Relaxed structures: Ba3WO6

The amount of N in Ba3WO6 was varied, by putting it in place of one O atom (site 1 of 3) in cells of 40 and 20 atoms. In each cell the atoms and the lattice relaxed.

Ba3WO6 (P21/c), relaxed in PBEsol:
{"group": "P2_1/c", "cell": {"a": 6.086, "b": 6.267, "c": 10.552, "beta": 124.57}, "sites": [["Ba", "2a", 0, 0, 0], ["Ba", "4e", 0.2594, 0.5418, 0.2471], ["O", "4e", 0.1963, 0.5419, 0.7902], ["O", "4e", 0.2874, 0.1748, 0.5421], ["O", "4e", 0.3936, 0.7496, 0.5614], ["W", "2d", 0.5, 0, 0.5]]}

Ba3WO6 (P21/c), relaxed in r2SCAN:
{"group": "P2_1/c", "cell": {"a": 6.154, "b": 6.292, "c": 10.643, "beta": 124.59}, "sites": [["Ba", "2a", 0, 0, 0], ["Ba", "4e", 0.259, 0.5385, 0.2481], ["O", "4e", 0.2009, 0.5381, 0.7911], ["O", "4e", 0.2904, 0.1758, 0.5414], ["O", "4e", 0.3898, 0.7488, 0.0582], ["W", "2d", 0.5, 0, 0.5]]}

N substituting for O (site 1 of 3) in Ba3WO6 (P21/c), 4.17% N, spin-polarized, relaxed in HSE06:
40
Lattice="6.1486 6.2885 0.007 -6.1212 6.2617 -0.0431 -6.0087 -0.0385 8.7827" pbc="T T T"
Ba -0.046 6.304 -0.013
W -3.002 9.391 0.024
O 1.578 8.283 0.327
O 2.041 4.671 0.423
O -4.064 4.67 0.484
O -4.464 8.233 0.544
O -2.481 2.855 1.796
O -2.365 9.085 1.859
Ba 0.135 9.693 2.137
Ba 0.083 3.355 2.18
Ba -3.124 6.503 2.241
Ba 3.06 6.519 2.177
O -0.515 6.001 2.55
O -6.603 6.066 2.527
O -5.062 7.848 3.915
O 1.081 7.819 3.862
O -4.54 5.18 4.032
O 1.614 5.171 3.989
Ba -3.014 3.135 4.344
Ba -2.997 9.397 4.334
W -6.082 6.278 4.37
W 0.073 6.259 4.364
O -7.638 7.35 4.698
O -1.464 7.352 4.75
O -7.113 4.706 4.848
O -0.948 4.695 4.885
O -5.537 6.502 6.208
O 0.656 6.481 6.196
Ba -6.191 2.852 6.52
Ba -9.036 5.976 6.468
Ba -2.92 6.057 6.547
Ba -6.108 9.176 6.569
O -3.477 9.603 6.929
N -3.521 3.355 6.996
O -8.052 7.869 8.056
O -1.87 7.815 8.242
O -7.52 4.179 8.4
O -7.431 10.446 8.59
Ba -5.966 -0.003 8.767
W -2.916 9.374 8.756

N substituting for O (site 1 of 3) in Ba3WO6 (P21/c), 4.17% N, spin-polarized, relaxed in PBEsol:
40
Lattice="6.1024 6.2686 -0.0011 -6.0793 6.2461 -0.0334 -5.9781 -0.0354 8.7227" pbc="T T T"
Ba -0.058 6.296 -0.003
W -2.987 9.366 0.008
O 1.536 8.268 0.333
O 2.016 4.683 0.431
O -4.033 4.682 0.492
O -4.46 8.214 0.542
O -2.461 2.846 1.815
O -2.334 9.042 1.852
Ba 0.138 9.685 2.125
Ba 0.079 3.359 2.154
Ba -3.115 6.498 2.233
Ba 3.033 6.516 2.163
O -6.567 6.042 2.494
O -0.544 5.966 2.519
O 1.07 7.808 3.804
O 1.612 5.153 3.948
O -5.037 7.848 3.886
O -4.488 5.171 4.006
Ba -3 3.122 4.339
W 0.063 6.242 4.331
W -6.047 6.26 4.344
Ba -2.979 9.371 4.295
O -7.625 7.314 4.666
O -1.481 7.334 4.726
O -7.061 4.669 4.826
O -0.952 4.671 4.879
O -5.502 6.497 6.189
O 0.669 6.486 6.16
Ba -8.979 5.934 6.424
Ba -6.153 2.836 6.494
Ba -2.916 6.028 6.501
Ba -6.065 9.139 6.531
N -3.533 3.383 6.943
O -3.47 9.577 6.863
O -8.01 7.832 7.968
O -1.875 7.773 8.189
O -7.45 4.163 8.348
O -7.37 10.415 8.516
Ba -5.935 -0.005 8.698
W -2.909 9.349 8.698

N substituting for O (site 1 of 3) in Ba3WO6 (P21/c), 4.17% N, spin-polarized, relaxed in r2SCAN:
40
Lattice="6.1781 6.2885 0.0063 -6.1494 6.2605 -0.0457 -6.0356 -0.0414 8.79" pbc="T T T"
Ba -0.055 6.314 -0.001
W -3.017 9.392 0.017
O 1.582 8.284 0.313
O -4.092 4.686 0.437
O 2.037 4.674 0.442
O -4.474 8.225 0.559
O -2.528 2.893 1.816
O -2.342 9.062 1.846
Ba 0.153 9.699 2.145
Ba 0.069 3.341 2.19
Ba -3.131 6.476 2.234
Ba 3.088 6.515 2.173
O -0.519 5.997 2.548
O -6.613 6.092 2.512
O 1.087 7.822 3.867
O -5.08 7.856 3.948
O -4.561 5.171 4.029
O 1.621 5.162 3.988
Ba -3.002 9.391 4.308
Ba -3.031 3.125 4.377
W -6.107 6.275 4.372
W 0.073 6.253 4.368
O -7.676 7.343 4.692
O -7.146 4.688 4.815
O -1.468 7.35 4.764
O -0.955 4.682 4.887
O -5.58 6.473 6.224
O 0.665 6.469 6.205
Ba -6.226 2.862 6.515
Ba -9.079 5.963 6.473
Ba -2.942 6.068 6.572
Ba -6.111 9.181 6.569
O -3.458 9.562 6.911
N -3.564 3.363 7.011
O -8.085 7.874 8.03
O -1.87 7.803 8.292
O -7.554 4.183 8.409
O -7.483 10.471 8.582
Ba -5.985 0.002 8.766
W -2.926 9.372 8.76

N substituting for O (site 1 of 3) in Ba3WO6 (P21/c), 8.33% N, spin-polarized, relaxed in HSE06:
20
Lattice="6.1293 0.0223 0.0427 0.0231 6.2681 -0.0396 0.1513 -0.0548 8.8832" pbc="T T T"
W 3.127 3.119 0.058
O 2.066 4.655 0.406
O 1.673 1.944 0.568
O 3.759 2.781 1.898
Ba 0.11 3.392 2.168
Ba 3.012 0.233 2.268
O 5.675 6.069 2.596
O 1.056 1.574 3.989
O 1.627 5.19 4.045
Ba 3.123 3.14 4.368
W 6.176 0.025 4.472
O 4.626 1.097 4.829
O 5.172 4.717 4.911
O 0.593 0.197 6.284
Ba 3.212 6.035 6.532
Ba 6.075 2.908 6.631
N 2.684 3.304 7.071
O 4.242 1.569 8.186
O 4.879 4.132 8.75
Ba 6.256 0.031 8.914

N substituting for O (site 1 of 3) in Ba3WO6 (P21/c), 8.33% N, spin-polarized, relaxed in PBEsol:
20
Lattice="6.0747 0.0251 0.0219 0.0257 6.2531 -0.0252 0.1203 -0.0344 8.807" pbc="T T T"
Ba 6.018 0.129 0.03
W 3.074 3.147 0.038
O 2.031 4.691 0.417
O 1.606 1.987 0.571
O 3.777 2.703 1.848
Ba 2.967 0.254 2.248
Ba 0.104 3.417 2.165
O 5.613 6.043 2.559
O 1.033 1.596 3.953
O 1.641 5.196 4.048
Ba 3.1 3.138 4.299
W 6.107 0.037 4.427
O 4.536 1.084 4.772
O 5.125 4.687 4.877
O 0.572 0.213 6.264
Ba 3.16 5.998 6.474
Ba 6.015 2.919 6.586
N 2.683 3.243 6.976
O 4.166 1.58 8.064
O 4.807 4.181 8.662

N substituting for O (site 1 of 3) in Ba3WO6 (P21/c), 8.33% N, spin-polarized, relaxed in r2SCAN:
20
Lattice="6.163 0.0282 0.0452 0.0293 6.2604 -0.039 0.1557 -0.0536 8.8888" pbc="T T T"
W 3.14 3.125 0.052
O 2.058 4.66 0.4
O 1.687 1.942 0.578
O 3.794 2.776 1.894
Ba 0.116 3.387 2.186
Ba 3.043 0.215 2.261
O 5.725 6.086 2.594
O 1.066 1.584 4.018
O 1.643 5.177 4.044
Ba 3.15 3.131 4.367
W 6.214 0.03 4.481
O 4.657 1.099 4.846
O 5.206 4.7 4.892
O 0.592 0.166 6.3
Ba 6.125 2.929 6.632
Ba 3.237 6.025 6.557
N 2.706 3.278 7.069
O 4.282 1.579 8.187
O 4.882 4.174 8.749
Ba 6.292 0.057 8.929
